Relaxed structures: RhCo

Films of RhCo with (10-10) faces were cut to different thicknesses. Each has the bulk's composition, and bare surfaces. The in-plane lattice was held at the bulk's, and all atoms relaxed.

The (10-10) surface of RhCo (P63/mmc), 4.5 Å film, spin-polarized, relaxed in PBEsol (VASP):
8
Lattice="2.6151 0 0 0 8.2652 0 0 0 16.7744" pbc="T T F"
Rh 0 2.066 6.659
Co 1.308 0.054 7.405
Co 1.308 4.079 7.405
Rh 0 6.199 7.787
Rh 1.308 2.066 8.988
Co 0 4.187 9.37
Co 0 8.211 9.37
Rh 1.308 6.199 10.115

The (10-10) surface of RhCo (P63/mmc), 6.8 Å film, spin-polarized, relaxed in PBEsol (VASP):
12
Lattice="2.6151 0 0 0 8.2652 0 0 0 19.0391" pbc="T T F"
Rh 0 2.066 6.63
Co 1.308 0.044 7.444
Co 1.308 4.088 7.444
Rh 0 6.199 7.861
Rh 1.308 2.066 8.897
Co 0 0 9.52
Co 0 4.133 9.52
Rh 1.308 6.199 10.143
Rh 0 2.066 11.178
Co 1.308 4.177 11.595
Co 1.308 8.221 11.595
Rh 0 6.199 12.409

The (10-10) surface of RhCo (P63/mmc), 9.1 Å film, spin-polarized, relaxed in PBEsol (VASP):
16
Lattice="2.6151 0 0 0 8.2652 0 0 0 21.3038" pbc="T T F"
Rh 0 2.066 6.593
Co 1.308 0.041 7.458
Co 1.308 4.091 7.458
Rh 0 6.199 7.876
Rh 1.308 2.066 8.874
Co 0 4.139 9.528
Co 0 8.258 9.528
Rh 1.308 6.199 10.191
Rh 0 2.066 11.113
Co 1.308 0.007 11.776
Co 1.308 4.126 11.776
Rh 0 6.199 12.43
Rh 1.308 2.066 13.428
Co 0 4.174 13.845
Co 0 8.224 13.845
Rh 1.308 6.199 14.711
